Relaxed structures: Hf2Au8Zn

Films of Hf2Au8Zn were cut with (001) or (010) faces. Each has the bulk's composition, and bare surfaces. Indices refer to the conventional cell of the ordered crystal (Immm). The in-plane lattice was held at the bulk's, and all atoms relaxed.

Hf2Au8Zn (Immm), relaxed in PBEsol:
{"group": "Immm", "cell": {"a": 4.676, "b": 6.531, "c": 12.687}, "sites": [["Au", "4g", 0, 0.2156, 0], ["Au", "4j", 0, 0.5, 0.1684], ["Au", "8l", 0, 0.2861, 0.3668], ["Hf", "4i", 0, 0, 0.2002], ["Zn", "2c", 0, 0, 0.5]]}

The (001) surface of Hf2Au8Zn (Immm), 12.7 Å film, relaxed in r2SCAN:
22
Lattice="4.7204 -0.0003 0 -0.0004 6.5913 0 0 0 24.4197" pbc="T T F"
Hf 2.36 3.296 6.786
Au 2.36 0 6.928
Au 0 1.797 6.873
Au 0 4.794 6.873
Zn 0 0 8.775
Au 2.36 1.83 9.054
Au 2.36 4.761 9.054
Au 0 1.819 10.677
Au 0 4.773 10.677
Au 2.36 0 11.243
Hf 2.36 3.296 11.541
Hf 0 0 12.878
Au 0 3.296 13.177
Au 2.36 1.477 13.742
Au 2.36 5.114 13.742
Au 0 1.465 15.365
Au 0 5.126 15.365
Zn 2.36 3.296 15.645
Au 2.36 1.499 17.547
Au 0 3.296 17.492
Au 2.36 5.092 17.547
Hf 0 0 17.633

The (001) surface of Hf2Au8Zn (Immm), 12.7 Å film, relaxed in PBEsol:
22
Lattice="4.6757 -0.0007 0 -0.0009 6.5309 0 0 0 24.4197" pbc="T T F"
Hf 2.337 3.265 6.778
Au 2.338 0 6.961
Au -0.001 1.788 6.973
Au 0 4.743 6.973
Zn 0 0 8.84
Au 2.337 1.826 9.059
Au 2.337 4.704 9.059
Au 0 1.819 10.691
Au 0 4.712 10.691
Au 2.338 0 11.224
Hf 2.337 3.265 11.555
Hf 0 0 12.864
Au 0 3.265 13.196
Au 2.338 1.446 13.728
Au 2.337 5.085 13.728
Au 0 1.439 15.36
Au -0.001 5.092 15.36
Zn 2.337 3.265 15.58
Au 2.338 1.477 17.446
Au 2.337 5.054 17.446
Au 0 3.265 17.458
Hf 0 0 17.642

The (010) surface of Hf2Au8Zn (Immm), 9.8 Å film, relaxed in r2SCAN:
33
Lattice="12.7431 0 0 0 4.7204 0 0 0 22.3508" pbc="T T F"
Au 6.372 2.363 6.385
Au 4.912 0.001 6.595
Au 7.831 0.001 6.595
Zn 0 1.287 7.496
Au 2.298 0.082 7.892
Au 10.445 0.082 7.892
Hf 3.98 2.376 8.006
Hf 8.763 2.376 8.006
Au 4.65 0.009 9.415
Au 8.093 0.009 9.415
Au 1.584 2.401 9.535
Au 11.159 2.401 9.535
Au 6.372 2.371 9.56
Au 0 4.713 9.729
Hf 2.388 0 11.175
Zn 6.372 0 11.175
Hf 10.355 0 11.175
Au 3.959 2.36 11.175
Au 8.784 2.36 11.175
Au 0 0.008 12.622
Au 1.584 2.319 12.816
Au 6.372 2.35 12.791
Au 11.159 2.319 12.816
Au 4.65 4.712 12.936
Au 8.093 4.712 12.936
Hf 3.98 2.344 14.345
Hf 8.763 2.344 14.345
Au 2.298 4.638 14.459
Au 10.445 4.638 14.459
Zn 0 3.434 14.855
Au 4.912 4.719 15.756
Au 7.831 4.719 15.756
Au 6.372 2.357 15.965

The (010) surface of Hf2Au8Zn (Immm), 9.8 Å film, relaxed in PBEsol:
33
Lattice="12.6869 0 0 0 4.6757 0 0 0 22.3508" pbc="T T F"
Au 6.343 2.337 6.49
Au 4.886 4.673 6.637
Au 7.801 4.673 6.637
Zn 0 1.333 7.574
Au 2.271 0.05 7.984
Au 10.416 0.05 7.984
Hf 3.92 2.345 8.031
Hf 8.767 2.345 8.031
Au 4.647 0.001 9.416
Au 8.039 0.001 9.416
Au 6.343 2.339 9.551
Au 1.569 2.362 9.626
Au 11.118 2.362 9.626
Au 0 4.654 9.76
Hf 2.412 0 11.175
Zn 6.343 0 11.175
Hf 10.275 0 11.175
Au 3.991 2.338 11.175
Au 8.696 2.338 11.175
Au 0 0.022 12.591
Au 1.569 2.314 12.725
Au 11.118 2.314 12.725
Au 6.343 2.337 12.8
Au 4.647 4.675 12.935
Au 8.039 4.675 12.935
Hf 3.92 2.331 14.32
Hf 8.767 2.331 14.32
Au 2.271 4.626 14.367
Au 10.416 4.626 14.367
Zn 0 3.342 14.777
Au 4.886 0.002 15.714
Au 7.801 0.002 15.714
Au 6.343 2.339 15.861
